LaScIn2N4 (C2/m)

LaScIn2N4 was modelled from YScIn2N4 (C2/m; itself made from ScN by substitution) by replacing Y by La.

Method
Structure relaxed by r2SCAN in a DFT program. Also run on that structure: the hybrid HSE06. Relaxed separately: PBEsol and the machine-learned potential PET-OMat-S+D3(BJ).

Computing times, on virtual CPUs of a shared AMD EPYC server
Method | k-points | One run
r2SCAN | 8×8×4 | 65 s on 1 CPU
PBEsol | 8×8×4 | 35 s on 1 CPU
r2SCAN+D3(BJ)-ATM | 8×8×4 | 32 s on 1 CPU
HSE06 | 4×4×3 | 45 s on 1 CPU
DD-r2SCANH | 4×4×3 | 60 s on 1 CPU
PET-OMat-S+D3(BJ) | n/a | under 1 s on 1 CPU
One run is the wall time to compute the 8-atom cell from scratch, at fixed geometry with those k-points, plus any analysis of its bands, orbitals and charges, which differs between methods. One run of DD-r2SCANH leaves out the run for its permittivity.

Structure
The crystal is monoclinic, C2/m (No. 12), with a = 10.825 Å, b = 3.369 Å, c = 6.176 Å, β = 98.3°. Its sites are N 4i (0.3785, 0, 0.617), 4i (0.1269, 0, 0.833); Sc 2c (0, 0, 1/2); La 2b (0, 1/2, 0); In 4i (0.2585, 0, 0.276). La has 6 N at 2.49 to 2.54 Å; Sc has 6 N at 2.30 to 2.32 Å; In has 5 N at 2.25 to 2.40 Å.

Properties
Property | Method and value
Band gap (eV) | r2SCAN gives 1.87, HSE06 gives 2.39, PBEsol gives 1.51
Formation energy (eV/atom) | r2SCAN gives −0.825, PBEsol gives −0.725, PET-OMat-S+D3(BJ) gives −0.800
Volume per atom (Å³) | r2SCAN gives 13.93, PBEsol gives 13.63, PET-OMat-S+D3(BJ) gives 13.72
Mean static permittivity | PBEsol gives 81.9
Bulk modulus (GPa) | PBEsol gives 136, PET-OMat-S+D3(BJ) gives 135
Harmonic-mean electron mass (m_e) | r2SCAN gives 0.232, PBEsol gives 0.215
Harmonic-mean hole mass (m_e) | r2SCAN gives 0.62, PBEsol gives 0.62
Long-wavelength refractive index | PBEsol gives 3.14
Shear modulus (GPa) | PBEsol gives 60, PET-OMat-S+D3(BJ) gives 64

In r2SCAN the gap is indirect; the valence edge is mainly N p.

Stability
At 0 K, r2SCAN finds a vibration that is very soft or unstable, though PBEsol finds no imaginary vibration at the zone centre.